Relaxed structures: LaCo2Zn5

Films of LaCo2Zn5 with (010) faces were cut to different thicknesses. Each has the bulk's composition, and bare surfaces. Indices refer to the conventional cell of the ordered crystal (Immm). The in-plane lattice was held at the bulk's, and all atoms relaxed.

LaCo2Zn5 (Immm), relaxed in r2SCAN+rVV10:
{"group": "Immm", "cell": {"a": 3.887, "b": 7.187, "c": 9.034}, "sites": [["Co", "4j", 0, 0.5, 0.2609], ["La", "2a", 0, 0, 0], ["Zn", "2d", 0, 0.5, 0], ["Zn", "8l", 0, 0.18, 0.3382]]}

The (010) surface of LaCo2Zn5 (Immm), 3.6 Å film, relaxed in r2SCAN:
8
Lattice="3.9143 0 0 0 9.1104 0 0 0 15.6003" pbc="T T F"
Zn 1.957 1.649 6.533
Zn 1.957 7.462 6.533
Zn 0 0 7.8
Co 0 2.37 7.8
La 1.957 4.555 7.8
Co 0 6.74 7.8
Zn 1.957 1.649 9.067
Zn 1.957 7.462 9.067

The (010) surface of LaCo2Zn5 (Immm), 3.6 Å film, relaxed in PBEsol:
8
Lattice="3.8579 0 0 0 8.9272 0 0 0 15.6003" pbc="T T F"
Zn 1.929 1.512 6.535
Zn 1.929 7.415 6.535
Zn 0 0 7.8
Co 0 2.414 7.8
La 1.929 4.464 7.8
Co 0 6.513 7.8
Zn 1.929 1.512 9.065
Zn 1.929 7.415 9.065

The (010) surface of LaCo2Zn5 (Immm), 3.6 Å film, relaxed in r2SCAN+rVV10:
8
Lattice="3.8892 0 0 0 9.0535 0 0 0 15.6003" pbc="T T F"
Zn 1.945 1.6 6.535
Zn 1.945 7.454 6.535
Zn 0 0 7.8
Co 0 2.375 7.8
La 1.945 4.527 7.8
Co 0 6.678 7.8
Zn 1.945 1.6 9.066
Zn 1.945 7.454 9.066

The (010) surface of LaCo2Zn5 (Immm), 7.2 Å film, relaxed in r2SCAN:
16
Lattice="3.9143 0 0 0 9.1104 0 0 0 19.2147" pbc="T T F"
Zn 1.957 1.57 6.581
Zn 1.957 7.54 6.581
Zn 0 0 7.478
Co 0 2.34 7.793
La 1.957 4.555 7.783
Co 0 6.77 7.793
Zn 1.957 1.476 9.154
Zn 1.957 7.634 9.154
Zn 0 3.079 10.06
Zn 0 6.032 10.06
La 0 0 11.431
Co 1.957 2.215 11.421
Co 1.957 6.896 11.421
Zn 1.957 4.555 11.736
Zn 0 2.985 12.634
Zn 0 6.125 12.634

The (010) surface of LaCo2Zn5 (Immm), 7.2 Å film, relaxed in PBEsol:
16
Lattice="3.8579 0 0 0 8.9272 0 0 0 19.2147" pbc="T T F"
Zn 1.929 1.5 6.564
Zn 1.929 7.427 6.564
Zn 0 0 7.557
Co 0 2.358 7.79
La 1.929 4.464 7.79
Co 0 6.57 7.79
Zn 1.929 1.426 9.143
Zn 1.929 7.501 9.143
Zn 0 3.038 10.072
Zn 0 5.89 10.072
La 0 0 11.425
Co 1.929 2.106 11.425
Co 1.929 6.821 11.425
Zn 1.929 4.464 11.658
Zn 0 2.963 12.651
Zn 0 5.964 12.651

The (010) surface of LaCo2Zn5 (Immm), 7.2 Å film, relaxed in r2SCAN+rVV10:
16
Lattice="3.8892 0 0 0 9.0535 0 0 0 19.2147" pbc="T T F"
Zn 1.945 1.537 6.583
Zn 1.945 7.516 6.583
Zn 0 0 7.532
Co 0 2.344 7.797
La 1.945 4.527 7.782
Co 0 6.71 7.797
Zn 1.945 1.458 9.153
Zn 1.945 7.596 9.153
Zn 0 3.069 10.062
Zn 0 5.984 10.062
La 0 0 11.433
Co 1.945 2.183 11.418
Co 1.945 6.87 11.418
Zn 1.945 4.527 11.682
Zn 0 2.989 12.631
Zn 0 6.064 12.631

The (010) surface of LaCo2Zn5 (Immm), 10.8 Å film, relaxed in r2SCAN:
24
Lattice="3.9143 0 0 0 9.1104 0 0 0 22.8291" pbc="T T F"
Zn 1.957 1.557 6.595
Zn 1.957 7.553 6.595
Zn 0 0 7.558
Co 0 2.365 7.806
La 1.957 4.555 7.765
Co 0 6.745 7.806
Zn 1.957 1.478 9.143
Zn 1.957 7.632 9.143
Zn 0 3.07 10.105
Zn 0 6.04 10.105
La 0 0 11.415
Co 1.957 2.209 11.415
Zn 1.957 4.555 11.415
Co 1.957 6.902 11.415
Zn 0 3.07 12.724
Zn 0 6.04 12.724
Zn 1.957 1.478 13.686
Zn 1.957 7.632 13.686
Co 0 2.365 15.023
Co 0 6.745 15.023
La 1.957 4.555 15.064
Zn 0 0 15.271
Zn 1.957 1.557 16.235
Zn 1.957 7.553 16.235

The (010) surface of LaCo2Zn5 (Immm), 10.8 Å film, relaxed in PBEsol:
24
Lattice="3.8579 0 0 0 8.9272 0 0 0 22.8291" pbc="T T F"
Zn 1.929 1.499 6.565
Zn 1.929 7.428 6.565
Zn 0 0 7.596
Co 0 2.37 7.792
La 1.929 4.464 7.777
Co 0 6.557 7.792
Zn 1.929 1.431 9.125
Zn 1.929 7.496 9.125
Zn 0 3.035 10.102
Zn 0 5.893 10.102
La 0 0 11.415
Co 1.929 2.107 11.415
Zn 1.929 4.464 11.415
Co 1.929 6.821 11.415
Zn 0 3.035 12.727
Zn 0 5.893 12.727
Zn 1.929 1.431 13.704
Zn 1.929 7.496 13.704
Co 0 2.37 15.037
Co 0 6.557 15.037
La 1.929 4.464 15.052
Zn 0 0 15.233
Zn 1.929 1.499 16.264
Zn 1.929 7.428 16.264

The (010) surface of LaCo2Zn5 (Immm), 10.8 Å film, relaxed in r2SCAN+rVV10:
24
Lattice="3.8892 0 0 0 9.0535 0 0 0 22.8291" pbc="T T F"
Zn 1.945 1.532 6.6
Zn 1.945 7.522 6.6
Zn 0 0 7.601
Co 0 2.364 7.814
La 1.945 4.527 7.777
Co 0 6.689 7.814
Zn 1.945 1.458 9.145
Zn 1.945 7.595 9.145
Zn 0 3.063 10.109
Zn 0 5.99 10.109
La 0 0 11.415
Co 1.945 2.182 11.415
Zn 1.945 4.527 11.415
Co 1.945 6.872 11.415
Zn 0 3.063 12.72
Zn 0 5.99 12.72
Zn 1.945 1.458 13.684
Zn 1.945 7.595 13.684
Co 0 2.364 15.015
Co 0 6.689 15.015
La 1.945 4.527 15.052
Zn 0 0 15.228
Zn 1.945 1.532 16.229
Zn 1.945 7.522 16.229
